Relaxed structures: Cu2HgSnS4

A uniaxial stress strained Cu2HgSnS4 along [100]. Positive strain is tensile. The atoms and the rest of the lattice relaxed, so that the only stress is the imposed one.

Cu2HgSnS4 (I-42m), relaxed in GAM (VASP):
{"group": "I-42m", "cell": {"a": 5.738, "c": 11.18}, "sites": [["Cu", "4d", 0, 0.5, 0.25], ["Hg", "2a", 0, 0, 0], ["S", "8i", 0.235, 0.235, 0.6366], ["Sn", "2b", 0, 0, 0.5]]}

Cu2HgSnS4 (I-42m), -1.5% uniaxial strain along [100], relaxed in r2SCAN (VASP):
{"group": "I222", "cell": {"a": 5.505, "b": 5.624, "c": 10.995}, "sites": [["Cu", "4j", 0, 0.5, 0.2505], ["Hg", "2a", 0, 0, 0], ["S", "8k", 0.2399, 0.2392, 0.641], ["Sn", "2c", 0, 0, 0.5]]}

Cu2HgSnS4 (I-42m), -1.5% uniaxial strain along [100], relaxed in PBEsol (GPAW):
{"group": "I222", "cell": {"a": 5.467, "b": 5.586, "c": 10.954}, "sites": [["Cu", "4j", 0, 0.5, 0.2506], ["Hg", "2a", 0, 0, 0], ["S", "8k", 0.2419, 0.2411, 0.6422], ["Sn", "2c", 0, 0, 0.5]]}

Cu2HgSnS4 (I-42m), -1.5% uniaxial strain along [100], relaxed in GAM (VASP):
{"group": "I222", "cell": {"a": 5.652, "b": 5.77, "c": 11.242}, "sites": [["Cu", "4j", 0, 0.5, 0.2504], ["Hg", "2a", 0, 0, 0], ["S", "8k", 0.2355, 0.2349, 0.6365], ["Sn", "2c", 0, 0, 0.5]]}

Cu2HgSnS4 (I-42m), -3% uniaxial strain along [100], relaxed in r2SCAN (VASP):
{"group": "I222", "cell": {"a": 5.421, "b": 5.66, "c": 11.062}, "sites": [["Cu", "4j", 0, 0.5, 0.251], ["Hg", "2a", 0, 0, 0], ["S", "8k", 0.2404, 0.239, 0.6409], ["Sn", "2c", 0, 0, 0.5]]}

Cu2HgSnS4 (I-42m), -3% uniaxial strain along [100], relaxed in PBEsol (GPAW):
{"group": "I222", "cell": {"a": 5.384, "b": 5.622, "c": 11.021}, "sites": [["Cu", "4j", 0, 0.5, 0.2514], ["Hg", "2a", 0, 0, 0], ["S", "8k", 0.2424, 0.2407, 0.642], ["Sn", "2c", 0, 0, 0.5]]}

Cu2HgSnS4 (I-42m), -3% uniaxial strain along [100], relaxed in GAM (VASP):
{"group": "I222", "cell": {"a": 5.566, "b": 5.805, "c": 11.305}, "sites": [["Cu", "4j", 0, 0.5, 0.2507], ["Hg", "2a", 0, 0, 0], ["S", "8k", 0.2359, 0.2347, 0.6364], ["Sn", "2c", 0, 0, 0.5]]}

Cu2HgSnS4 (I-42m), -4.5% uniaxial strain along [100], relaxed in r2SCAN (VASP):
{"group": "I222", "cell": {"a": 5.338, "b": 5.696, "c": 11.13}, "sites": [["Cu", "4j", 0, 0.5, 0.252], ["Hg", "2a", 0, 0, 0], ["S", "8k", 0.241, 0.2386, 0.6407], ["Sn", "2c", 0, 0, 0.5]]}

Cu2HgSnS4 (I-42m), -4.5% uniaxial strain along [100], relaxed in PBEsol (GPAW):
{"group": "I222", "cell": {"a": 5.301, "b": 5.659, "c": 11.088}, "sites": [["Cu", "4j", 0, 0.5, 0.2522], ["Hg", "2a", 0, 0, 0], ["S", "8k", 0.243, 0.2403, 0.6419], ["Sn", "2c", 0, 0, 0.5]]}

Cu2HgSnS4 (I-42m), -4.5% uniaxial strain along [100], relaxed in GAM (VASP):
{"group": "I222", "cell": {"a": 5.48, "b": 5.839, "c": 11.37}, "sites": [["Cu", "4j", 0, 0.5, 0.2511], ["Hg", "2a", 0, 0, 0], ["S", "8k", 0.2363, 0.2346, 0.6362], ["Sn", "2c", 0, 0, 0.5]]}

Cu2HgSnS4 (I-42m), -4.5% uniaxial strain along [100], other dimensions held, relaxed in r2SCAN (VASP):
{"group": "I222", "cell": {"a": 5.338, "b": 5.589, "c": 10.93}, "sites": [["Cu", "4j", 0, 0.5, 0.2518], ["Hg", "2a", 0, 0, 0], ["S", "8k", 0.2414, 0.2394, 0.6415], ["Sn", "2c", 0, 0, 0.5]]}

Cu2HgSnS4 (I-42m), -4.5% uniaxial strain along [100], other dimensions held, relaxed in PBEsol (GPAW):
{"group": "I222", "cell": {"a": 5.301, "b": 5.551, "c": 10.889}, "sites": [["Cu", "4j", 0, 0.5, 0.2518], ["Hg", "2a", 0, 0, 0], ["S", "8k", 0.2432, 0.241, 0.6425], ["Sn", "2c", 0, 0, 0.5]]}

Cu2HgSnS4 (I-42m), -4.5% uniaxial strain along [100], other dimensions held, relaxed in GAM (VASP):
{"group": "I222", "cell": {"a": 5.48, "b": 5.738, "c": 11.183}, "sites": [["Cu", "4j", 0, 0.5, 0.2512], ["Hg", "2a", 0, 0, 0], ["S", "8k", 0.237, 0.2356, 0.6373], ["Sn", "2c", 0, 0, 0.5]]}
